Relaxed structures from a DFT study of interstitial Pt in WSe2 (P63/mmc)

They can include metastable forms and reference structures, such as a clean host or a free molecule. Learned potentials proposed many of the starting structures, and made any amorphous part.

A periodic cell (PtSe36W18, charge +2), relaxed in r2SCAN+rVV10:
55
Lattice="9.9001 0 0 4.95 8.5737 0 0 0 13.1509" pbc="T T T"
Pt 3.295 1.873 0.47
Se 1.516 0.838 1.713
Se 5.086 0.846 1.71
Se 8.251 0.919 1.715
Se 6.606 3.776 1.716
Se 9.903 3.776 1.713
Se 3.309 3.931 1.708
Se 4.954 6.631 1.713
Se 8.254 6.631 1.712
Se 11.558 6.637 1.707
W 3.292 1.863 3.299
W 6.614 1.875 3.383
W 9.87 1.873 3.384
W 4.966 4.734 3.382
W 8.25 4.726 3.368
W 11.529 4.74 3.376
W 6.591 7.556 3.383
W 9.902 7.559 3.378
W 13.197 7.579 3.373
Se 1.67 0.93 4.996
Se 4.923 0.929 4.995
Se 8.246 0.914 5.04
Se 3.298 3.753 4.99
Se 6.611 3.783 5.04
Se 9.898 3.785 5.037
Se 4.944 6.633 5.041
Se 8.255 6.631 5.038
Se 11.557 6.638 5.041
Se 3.301 1.904 8.148
Se 6.616 1.911 8.13
Se 9.884 1.907 8.13
Se 4.966 4.768 8.13
Se 11.535 4.768 8.13
Se 6.594 7.598 8.129
Se 9.902 7.597 8.128
Se 8.252 4.762 8.164
Se 13.199 7.616 8.156
W 1.612 0.931 9.77
W 4.998 0.926 9.77
W 8.254 0.966 9.805
W 6.599 3.81 9.808
W 9.912 3.807 9.807
W 3.303 3.868 9.774
W 4.961 6.664 9.804
W 8.254 6.688 9.807
W 11.544 6.665 9.803
Se 3.299 1.904 11.299
Se 6.594 1.897 11.463
Se 9.899 1.895 11.463
Se 4.942 4.767 11.465
Se 8.25 4.766 11.462
Se 11.55 4.769 11.466
Se 6.589 7.627 11.462
Se 9.903 7.625 11.465
Se 13.195 7.62 11.461

A periodic cell (PtSe36W18), relaxed in r2SCAN+rVV10:
55
Lattice="9.9001 0 0 4.95 8.5737 0 0 0 13.1509" pbc="T T T"
Pt 3.281 1.893 0.465
Se 1.481 0.859 1.685
Se 5.11 0.876 1.684
Se 8.248 0.962 1.718
Se 6.612 3.819 1.711
Se 9.898 3.816 1.707
Se 3.312 3.987 1.681
Se 4.953 6.664 1.717
Se 8.252 6.668 1.706
Se 11.553 6.67 1.713
W 3.292 1.898 3.283
W 6.619 1.924 3.391
W 9.868 1.92 3.391
W 4.974 4.769 3.389
W 8.254 4.766 3.374
W 11.528 4.772 3.381
W 6.596 7.586 3.389
W 9.898 7.594 3.382
W 13.196 7.618 3.379
Se 1.68 0.971 4.989
Se 4.918 0.971 4.987
Se 3.3 3.773 4.987
Se 9.899 3.819 5.048
Se 8.255 6.668 5.047
Se 11.554 6.67 5.048
Se 8.247 0.949 5.054
Se 6.616 3.821 5.052
Se 4.946 6.668 5.053
Se 3.3 1.905 8.135
Se 6.616 1.913 8.118
Se 9.881 1.91 8.117
Se 4.966 4.771 8.118
Se 11.533 4.772 8.117
Se 6.595 7.6 8.116
Se 9.901 7.601 8.117
Se 8.252 4.764 8.155
Se 13.198 7.618 8.15
W 1.611 0.929 9.759
W 4.996 0.928 9.762
W 8.253 0.966 9.799
W 6.597 3.809 9.8
W 9.915 3.805 9.8
W 3.301 3.864 9.763
W 4.964 6.664 9.799
W 8.253 6.686 9.8
W 11.541 6.663 9.796
Se 3.297 1.903 11.306
Se 6.592 1.897 11.46
Se 9.907 1.893 11.46
Se 4.942 4.759 11.46
Se 8.252 4.763 11.46
Se 11.555 4.761 11.462
Se 6.595 7.629 11.46
Se 9.902 7.625 11.462
Se 13.198 7.617 11.457

A periodic cell (PtSe36W18, charge +1, atomic moments summing to 0.9 μB), relaxed in r2SCAN+rVV10:
55
Lattice="9.9001 0 0 4.95 8.5737 0 0 0 13.1509" pbc="T T T"
Pt 3.291 1.869 0.475
Se 1.5 0.831 1.712
Se 5.099 0.843 1.709
Se 8.25 0.922 1.731
Se 6.609 3.78 1.729
Se 9.902 3.778 1.726
Se 3.31 3.943 1.708
Se 4.954 6.631 1.729
Se 8.254 6.632 1.725
Se 11.557 6.636 1.724
W 3.291 1.861 3.293
W 6.615 1.881 3.399
W 9.868 1.878 3.4
W 4.968 4.732 3.398
W 8.251 4.727 3.384
W 11.527 4.737 3.391
W 6.593 7.551 3.398
W 9.898 7.557 3.391
W 13.195 7.579 3.387
Se 1.678 0.933 5
Se 4.919 0.933 4.999
Se 3.299 3.741 4.997
Se 8.247 0.912 5.058
Se 6.615 3.785 5.057
Se 9.898 3.784 5.055
Se 4.945 6.633 5.058
Se 8.256 6.63 5.055
Se 11.556 6.636 5.056
Se 3.3 1.905 8.139
Se 6.617 1.912 8.117
Se 9.881 1.908 8.116
Se 4.965 4.769 8.118
Se 11.533 4.77 8.116
Se 6.593 7.598 8.115
Se 9.901 7.598 8.114
Se 13.198 7.617 8.143
Se 8.251 4.763 8.15
W 1.613 0.931 9.758
W 4.998 0.928 9.76
W 8.255 0.967 9.793
W 6.599 3.811 9.795
W 9.915 3.807 9.794
W 3.303 3.867 9.764
W 4.963 6.665 9.793
W 8.254 6.689 9.794
W 11.544 6.665 9.79
Se 3.297 1.902 11.303
Se 8.25 4.765 11.447
Se 13.195 7.619 11.445
Se 6.592 1.897 11.45
Se 9.902 1.893 11.451
Se 4.941 4.763 11.452
Se 11.552 4.765 11.453
Se 6.591 7.629 11.45
Se 9.902 7.625 11.452

A periodic cell (PtSe76W38, charge +1, atomic moments summing to 0.9 μB), relaxed in r2SCAN+rVV10:
115
Lattice="-11.5501 -8.5737 0 -13.2001 5.7158 0 -6.6001 0 -13.1509" pbc="T T T"
Pt -28.054 -0.96 -12.673
Se -16.656 -7.726 -11.459
Se -18.157 -4.771 -11.453
Se -14.848 -4.593 -11.453
Se -26.246 -2.007 -11.456
Se -16.502 3.788 -11.452
Se -24.734 -4.804 -11.447
Se -21.45 -4.777 -11.448
Se -23.069 -1.922 -11.445
Se -19.796 -1.915 -11.447
Se -16.513 -1.889 -11.447
Se -13.183 -1.89 -11.447
Se -9.901 -1.919 -11.447
Se -24.741 0.944 -11.449
Se -21.451 0.933 -11.447
Se -18.156 0.942 -11.448
Se -14.85 0.94 -11.447
Se -11.55 0.939 -11.449
Se -8.282 0.939 -11.449
Se -19.819 3.77 -11.449
W -14.848 -6.681 -9.866
W -18.185 -6.667 -9.781
W -26.393 -3.862 -9.779
W -23.096 -3.827 -9.783
W -19.797 -3.822 -9.786
W -16.529 -3.797 -9.778
W -13.169 -3.796 -9.776
W -24.713 -0.954 -9.776
W -21.44 -0.968 -9.778
W -18.152 -0.956 -9.779
W -14.847 -0.96 -9.784
W -11.544 -0.956 -9.778
W -8.253 -0.967 -9.784
W -23.099 1.891 -9.783
W -19.807 1.886 -9.779
W -16.502 1.894 -9.786
W -13.194 1.884 -9.779
W -9.909 1.892 -9.78
W -18.159 4.711 -9.779
Se -16.481 -7.623 -8.173
Se -14.85 -4.799 -8.17
Se -26.421 -1.909 -8.171
Se -21.448 -4.775 -8.122
Se -18.156 -4.773 -8.113
Se -11.542 -4.773 -8.111
Se -23.088 -1.925 -8.112
Se -19.796 -1.92 -8.118
Se -16.5 -1.906 -8.116
Se -13.196 -1.905 -8.113
Se -9.897 -1.919 -8.12
Se -21.452 0.936 -8.116
Se -18.151 0.943 -8.118
Se -14.854 0.94 -8.121
Se -11.549 0.941 -8.112
Se -8.26 0.937 -8.116
Se -19.81 3.79 -8.114
Se -16.502 3.789 -8.113
Se -13.194 3.787 -8.115
Se -11.587 -6.639 -4.992
Se -23.112 -3.824 -4.992
Se -19.79 -3.824 -4.99
Se -9.925 -3.763 -4.989
Se -21.451 -0.931 -4.986
Se -18.115 -0.923 -4.99
Se -19.776 1.953 -4.99
Se -14.857 4.782 -4.952
Se -18.147 -6.658 -4.948
Se -14.861 -6.646 -4.946
Se -16.493 -3.794 -4.95
Se -13.21 -3.784 -4.948
Se -14.84 -0.932 -4.946
Se -11.556 -0.925 -4.945
Se -8.25 -0.925 -4.947
Se -4.945 -0.923 -4.948
Se -16.491 1.929 -4.948
Se -13.205 1.916 -4.946
Se -9.902 1.915 -4.947
W -8.251 -4.685 -3.358
W -23.153 -1.915 -3.36
W -19.751 -1.914 -3.359
W -13.206 -7.597 -3.295
W -21.452 -4.738 -3.308
W -18.152 -4.75 -3.296
W -14.851 -4.746 -3.282
W -11.548 -4.746 -3.308
W -16.496 -1.881 -3.295
W -13.198 -1.883 -3.279
W -9.907 -1.884 -3.293
W -6.595 -1.884 -3.294
W -18.156 0.97 -3.308
W -14.852 0.969 -3.281
W -11.555 0.974 -3.279
W -8.249 0.974 -3.282
W -4.951 0.974 -3.279
W -16.502 3.832 -3.285
W -13.201 3.825 -3.296
Se -21.453 -0.934 -1.83
Se -11.543 -6.656 -1.652
Se -23.104 -3.778 -1.653
Se -19.8 -3.778 -1.652
Se -9.89 -3.797 -1.651
Se -6.612 -3.796 -1.65
Se -18.16 -0.94 -1.651
Se -14.848 -6.649 -1.617
Se -16.505 -3.788 -1.627
Se -13.19 -3.797 -1.626
Se -14.853 -0.936 -1.617
Se -11.546 -0.932 -1.616
Se -8.25 -0.936 -1.626
Se -4.953 -0.934 -1.619
Se -16.513 1.92 -1.627
Se -13.205 1.93 -1.618
Se -9.901 1.94 -1.627
Se -6.601 1.93 -1.618
Se -14.848 4.785 -1.628

A periodic cell (PtSe76W38), relaxed in r2SCAN+rVV10:
115
Lattice="-11.5501 -8.5737 0 -13.2001 5.7158 0 -6.6001 0 -13.1509" pbc="T T T"
Pt -28.058 -0.953 -12.676
Se -16.672 -7.721 -11.48
Se -18.159 -4.757 -11.46
Se -14.85 -4.568 -11.478
Se -26.234 -2.002 -11.477
Se -19.798 -1.901 -11.45
Se -24.742 0.959 -11.457
Se -18.155 0.953 -11.451
Se -11.55 0.954 -11.452
Se -16.502 3.8 -11.458
Se -24.741 -4.787 -11.449
Se -21.454 -4.761 -11.45
Se -23.077 -1.903 -11.448
Se -16.514 -1.884 -11.449
Se -13.183 -1.884 -11.449
Se -9.898 -1.903 -11.449
Se -21.45 0.95 -11.45
Se -14.85 0.95 -11.45
Se -8.277 0.958 -11.449
Se -19.812 3.788 -11.45
W -14.85 -6.668 -9.879
W -18.184 -6.648 -9.78
W -26.399 -3.85 -9.778
W -23.101 -3.811 -9.785
W -19.8 -3.807 -9.788
W -16.533 -3.789 -9.779
W -13.167 -3.787 -9.778
W -21.443 -0.953 -9.781
W -14.848 -0.952 -9.786
W -8.25 -0.951 -9.787
W -24.717 -0.934 -9.777
W -18.152 -0.945 -9.782
W -11.545 -0.943 -9.781
W -23.098 1.907 -9.787
W -19.805 1.9 -9.782
W -16.501 1.904 -9.788
W -13.196 1.898 -9.782
W -9.909 1.907 -9.782
W -18.153 4.725 -9.778
Se -16.474 -7.605 -8.178
Se -14.851 -4.793 -8.178
Se -26.428 -1.89 -8.178
Se -21.45 -4.759 -8.124
Se -18.158 -4.757 -8.113
Se -11.542 -4.756 -8.113
Se -23.093 -1.908 -8.115
Se -19.797 -1.906 -8.12
Se -16.5 -1.897 -8.117
Se -13.196 -1.895 -8.114
Se -9.896 -1.904 -8.124
Se -21.452 0.952 -8.119
Se -18.15 0.955 -8.12
Se -14.853 0.95 -8.124
Se -11.55 0.955 -8.114
Se -8.259 0.953 -8.116
Se -19.807 3.806 -8.115
Se -16.501 3.8 -8.112
Se -13.196 3.803 -8.115
Se -11.588 -6.66 -4.995
Se -23.111 -3.847 -4.992
Se -19.79 -3.846 -4.991
Se -9.926 -3.783 -4.992
Se -21.449 -0.952 -4.991
Se -18.114 -0.945 -4.99
Se -19.774 1.933 -4.992
Se -14.856 4.761 -4.951
Se -18.146 -6.679 -4.947
Se -14.861 -6.667 -4.946
Se -16.494 -3.815 -4.95
Se -13.211 -3.804 -4.949
Se -14.84 -0.951 -4.945
Se -11.556 -0.945 -4.945
Se -8.25 -0.945 -4.948
Se -4.944 -0.944 -4.947
Se -16.49 1.909 -4.947
Se -13.204 1.895 -4.945
Se -9.902 1.894 -4.946
W -8.25 -4.707 -3.363
W -23.149 -1.933 -3.364
W -19.753 -1.933 -3.361
W -13.205 -7.617 -3.295
W -21.45 -4.758 -3.309
W -18.152 -4.77 -3.294
W -14.851 -4.766 -3.281
W -11.547 -4.766 -3.311
W -16.496 -1.902 -3.293
W -13.198 -1.904 -3.278
W -9.906 -1.904 -3.293
W -6.594 -1.905 -3.294
W -18.155 0.95 -3.308
W -14.85 0.949 -3.277
W -11.553 0.953 -3.277
W -8.248 0.953 -3.281
W -4.95 0.953 -3.276
W -16.501 3.812 -3.283
W -13.199 3.805 -3.294
Se -21.452 -0.952 -1.826
Se -11.537 -6.675 -1.654
Se -23.099 -3.794 -1.653
Se -19.801 -3.795 -1.652
Se -9.887 -3.82 -1.653
Se -6.613 -3.819 -1.652
Se -18.163 -0.96 -1.651
Se -14.845 -6.669 -1.615
Se -16.504 -3.809 -1.625
Se -13.187 -3.819 -1.625
Se -14.852 -0.957 -1.614
Se -11.545 -0.953 -1.615
Se -8.249 -0.957 -1.624
Se -4.952 -0.956 -1.616
Se -16.512 1.9 -1.625
Se -13.202 1.91 -1.615
Se -9.899 1.92 -1.624
Se -6.601 1.909 -1.615
Se -14.846 4.766 -1.626

A periodic cell (PtSe36W18, charge +2), relaxed in HSE06:
55
Lattice="9.9001 0 0 4.95 8.5737 0 0 0 13.1509" pbc="T T T"
Pt 3.296 1.874 0.474
Se 1.52 0.84 1.723
Se 5.082 0.847 1.721
Se 8.251 0.918 1.722
Se 6.605 3.776 1.723
Se 9.903 3.777 1.721
Se 3.308 3.927 1.72
Se 4.954 6.632 1.72
Se 8.254 6.632 1.72
Se 11.559 6.638 1.714
W 3.291 1.862 3.285
W 6.612 1.873 3.376
W 9.871 1.871 3.376
W 4.963 4.734 3.375
W 8.247 4.725 3.362
W 11.53 4.74 3.37
W 6.589 7.557 3.376
W 9.903 7.559 3.371
W 13.196 7.579 3.368
Se 1.671 0.93 4.981
Se 4.923 0.929 4.98
Se 8.246 0.914 5.026
Se 3.298 3.751 4.976
Se 6.611 3.783 5.025
Se 9.898 3.785 5.023
Se 4.945 6.633 5.026
Se 8.255 6.631 5.023
Se 11.557 6.638 5.026
Se 6.617 1.911 8.146
Se 9.884 1.907 8.145
Se 4.966 4.769 8.146
Se 11.535 4.769 8.145
Se 6.595 7.599 8.144
Se 9.902 7.598 8.142
Se 3.301 1.904 8.163
Se 8.252 4.762 8.177
Se 13.198 7.616 8.169
W 1.615 0.933 9.778
W 4.997 0.928 9.777
W 8.255 0.966 9.809
W 6.6 3.811 9.814
W 9.913 3.807 9.812
W 3.303 3.866 9.782
W 4.962 6.665 9.808
W 8.254 6.688 9.812
W 11.545 6.666 9.807
Se 3.3 1.904 11.302
Se 6.595 1.897 11.454
Se 9.898 1.895 11.455
Se 4.942 4.767 11.457
Se 8.25 4.766 11.453
Se 11.55 4.769 11.458
Se 6.589 7.627 11.454
Se 9.903 7.624 11.456
Se 13.196 7.62 11.451

A periodic cell (PtSe36W18, charge +1, net moment 1 μB), relaxed in HSE06:
55
Lattice="9.9001 0 0 4.95 8.5737 0 0 0 13.1509" pbc="T T T"
Pt 3.292 1.869 0.472
Se 1.506 0.836 1.72
Se 5.092 0.845 1.717
Se 8.249 0.921 1.732
Se 6.606 3.779 1.73
Se 9.9 3.778 1.727
Se 3.308 3.935 1.717
Se 4.952 6.631 1.73
Se 8.253 6.632 1.726
Se 11.556 6.636 1.726
W 3.292 1.862 3.286
W 6.615 1.878 3.389
W 9.87 1.875 3.389
W 4.966 4.734 3.388
W 8.25 4.727 3.375
W 11.529 4.738 3.382
W 6.591 7.555 3.388
W 9.901 7.559 3.382
W 13.196 7.581 3.38
Se 1.677 0.932 4.986
Se 4.919 0.932 4.984
Se 8.247 0.912 5.04
Se 3.298 3.742 4.983
Se 6.612 3.783 5.038
Se 9.898 3.783 5.035
Se 4.945 6.632 5.04
Se 8.255 6.63 5.035
Se 11.555 6.635 5.038
Se 6.616 1.913 8.134
Se 9.883 1.909 8.134
Se 4.965 4.77 8.135
Se 11.535 4.77 8.134
Se 6.595 7.601 8.133
Se 9.902 7.601 8.132
Se 3.301 1.905 8.153
Se 8.252 4.763 8.167
Se 13.199 7.618 8.16
W 1.614 0.932 9.767
W 4.995 0.929 9.768
W 8.254 0.966 9.8
W 6.598 3.81 9.803
W 9.914 3.807 9.802
W 3.303 3.863 9.772
W 4.963 6.665 9.8
W 8.253 6.687 9.801
W 11.543 6.665 9.798
Se 3.299 1.903 11.302
Se 6.595 1.897 11.449
Se 9.902 1.895 11.449
Se 8.251 4.765 11.447
Se 6.592 7.628 11.448
Se 9.903 7.624 11.45
Se 13.197 7.619 11.444
Se 4.943 4.764 11.45
Se 11.553 4.766 11.452

A periodic cell (PtSe36W18), relaxed in HSE06:
55
Lattice="9.9001 0 0 4.95 8.5737 0 0 0 13.1509" pbc="T T T"
Pt 3.283 1.892 0.469
Se 1.482 0.859 1.696
Se 5.11 0.876 1.696
Se 8.248 0.962 1.73
Se 6.611 3.818 1.724
Se 9.898 3.815 1.72
Se 3.311 3.986 1.693
Se 4.953 6.664 1.729
Se 8.252 6.669 1.719
Se 11.552 6.67 1.726
W 3.291 1.897 3.271
W 6.617 1.922 3.391
W 9.868 1.918 3.39
W 4.972 4.768 3.389
W 8.253 4.766 3.374
W 11.528 4.77 3.38
W 6.595 7.587 3.388
W 9.897 7.595 3.381
W 13.195 7.617 3.378
Se 8.248 0.949 5.04
Se 1.683 0.972 4.975
Se 4.915 0.973 4.974
Se 3.3 3.77 4.974
Se 6.617 3.822 5.038
Se 9.898 3.819 5.035
Se 4.946 6.668 5.039
Se 8.254 6.667 5.034
Se 11.553 6.67 5.034
Se 3.3 1.905 8.147
Se 6.616 1.913 8.133
Se 9.881 1.909 8.131
Se 4.966 4.771 8.133
Se 11.533 4.772 8.131
Se 6.595 7.601 8.13
Se 9.901 7.601 8.131
Se 8.252 4.764 8.166
Se 13.198 7.618 8.161
W 1.617 0.933 9.762
W 4.994 0.931 9.764
W 8.254 0.967 9.8
W 6.598 3.81 9.8
W 9.916 3.806 9.8
W 3.303 3.861 9.765
W 4.965 6.665 9.799
W 8.253 6.686 9.8
W 11.541 6.664 9.797
Se 3.297 1.903 11.309
Se 6.592 1.897 11.447
Se 9.908 1.893 11.447
Se 4.941 4.758 11.448
Se 8.252 4.763 11.445
Se 11.556 4.76 11.449
Se 6.595 7.63 11.448
Se 9.902 7.626 11.448
Se 13.197 7.617 11.443

A periodic cell (PtSe36W18, charge +2), relaxed in DD-RSH-CAM:
55
Lattice="9.9001 0 0 4.95 8.5737 0 0 0 13.1509" pbc="T T T"
Pt 3.296 1.874 0.469
Se 1.518 0.839 1.723
Se 5.084 0.846 1.72
Se 8.251 0.918 1.72
Se 6.606 3.776 1.722
Se 9.903 3.777 1.719
Se 3.309 3.928 1.719
Se 4.954 6.631 1.718
Se 8.255 6.632 1.719
Se 11.559 6.637 1.712
W 3.291 1.862 3.287
W 6.613 1.873 3.379
W 9.87 1.871 3.379
W 4.963 4.734 3.378
W 8.248 4.725 3.365
W 11.529 4.74 3.373
W 6.588 7.556 3.379
W 9.903 7.559 3.374
W 13.196 7.579 3.37
Se 1.671 0.93 4.986
Se 4.923 0.93 4.985
Se 8.246 0.914 5.032
Se 3.298 3.752 4.981
Se 6.612 3.784 5.031
Se 9.898 3.786 5.029
Se 4.945 6.634 5.032
Se 8.255 6.631 5.03
Se 11.557 6.638 5.033
Se 6.617 1.911 8.14
Se 9.883 1.907 8.139
Se 4.966 4.768 8.14
Se 11.534 4.768 8.139
Se 6.595 7.598 8.138
Se 9.902 7.596 8.136
Se 3.301 1.904 8.155
Se 8.252 4.761 8.172
Se 13.198 7.616 8.164
W 1.615 0.933 9.774
W 4.997 0.928 9.774
W 8.255 0.966 9.807
W 6.6 3.811 9.812
W 9.913 3.807 9.811
W 3.303 3.866 9.778
W 4.962 6.665 9.807
W 8.254 6.688 9.81
W 11.545 6.666 9.805
Se 3.299 1.904 11.296
Se 6.594 1.896 11.456
Se 9.898 1.894 11.457
Se 4.941 4.767 11.459
Se 8.249 4.766 11.456
Se 11.55 4.769 11.46
Se 6.588 7.627 11.456
Se 9.903 7.624 11.458
Se 13.195 7.62 11.454

A periodic cell (PtSe36W18, charge +1, net moment 1 μB), relaxed in DD-RSH-CAM:
55
Lattice="9.9001 0 0 4.95 8.5737 0 0 0 13.1509" pbc="T T T"
Pt 3.292 1.868 0.468
Se 1.505 0.835 1.72
Se 5.094 0.845 1.717
Se 8.25 0.921 1.73
Se 6.608 3.779 1.729
Se 9.9 3.778 1.726
Se 3.308 3.937 1.717
Se 4.952 6.631 1.728
Se 8.253 6.632 1.724
Se 11.557 6.636 1.723
W 3.292 1.861 3.288
W 6.616 1.878 3.392
W 9.87 1.875 3.392
W 4.966 4.734 3.39
W 8.25 4.727 3.377
W 11.53 4.738 3.384
W 6.591 7.554 3.39
W 9.901 7.559 3.384
W 13.196 7.58 3.382
Se 1.677 0.932 4.992
Se 4.919 0.932 4.99
Se 8.247 0.913 5.046
Se 3.299 3.742 4.988
Se 6.613 3.784 5.044
Se 9.898 3.783 5.042
Se 4.945 6.632 5.046
Se 8.255 6.631 5.041
Se 11.555 6.635 5.044
Se 3.301 1.905 8.145
Se 6.617 1.913 8.129
Se 9.882 1.909 8.128
Se 4.965 4.77 8.129
Se 11.534 4.77 8.128
Se 6.594 7.6 8.127
Se 9.901 7.6 8.126
Se 8.252 4.763 8.162
Se 13.198 7.617 8.155
W 1.614 0.932 9.764
W 4.996 0.929 9.765
W 8.254 0.966 9.799
W 6.598 3.81 9.802
W 9.914 3.807 9.801
W 3.303 3.864 9.769
W 4.963 6.665 9.799
W 8.254 6.687 9.8
W 11.543 6.665 9.796
Se 3.298 1.903 11.296
Se 8.251 4.765 11.45
Se 13.196 7.619 11.448
Se 6.594 1.897 11.451
Se 9.902 1.894 11.451
Se 4.942 4.764 11.452
Se 11.552 4.766 11.454
Se 6.591 7.628 11.45
Se 9.903 7.625 11.452

A periodic cell (PtSe36W18), relaxed in DD-RSH-CAM:
55
Lattice="9.9001 0 0 4.95 8.5737 0 0 0 13.1509" pbc="T T T"
Pt 3.282 1.892 0.465
Se 1.481 0.859 1.696
Se 5.11 0.877 1.697
Se 8.248 0.962 1.727
Se 6.611 3.819 1.723
Se 9.899 3.816 1.719
Se 3.312 3.986 1.694
Se 4.953 6.664 1.726
Se 8.252 6.669 1.718
Se 11.553 6.67 1.724
W 3.291 1.897 3.275
W 6.618 1.921 3.393
W 9.868 1.917 3.392
W 4.971 4.769 3.391
W 8.253 4.766 3.376
W 11.529 4.771 3.382
W 6.593 7.587 3.39
W 9.899 7.595 3.383
W 13.195 7.617 3.379
Se 8.248 0.949 5.046
Se 1.683 0.972 4.981
Se 4.916 0.973 4.979
Se 3.301 3.77 4.979
Se 6.617 3.822 5.044
Se 9.898 3.819 5.04
Se 4.946 6.668 5.045
Se 8.255 6.668 5.039
Se 11.554 6.67 5.04
Se 3.3 1.905 8.139
Se 6.617 1.913 8.127
Se 9.88 1.909 8.126
Se 4.966 4.771 8.127
Se 11.532 4.772 8.125
Se 6.594 7.6 8.124
Se 9.9 7.6 8.125
Se 8.252 4.763 8.161
Se 13.198 7.618 8.156
W 1.616 0.932 9.758
W 4.994 0.931 9.761
W 8.254 0.967 9.799
W 6.598 3.81 9.799
W 9.916 3.806 9.799
W 3.303 3.862 9.762
W 4.965 6.665 9.798
W 8.254 6.686 9.799
W 11.542 6.664 9.796
Se 3.297 1.903 11.303
Se 6.591 1.896 11.45
Se 9.908 1.892 11.45
Se 4.941 4.758 11.45
Se 8.251 4.763 11.448
Se 6.594 7.63 11.45
Se 13.197 7.617 11.446
Se 11.556 4.76 11.451
Se 9.902 7.626 11.451
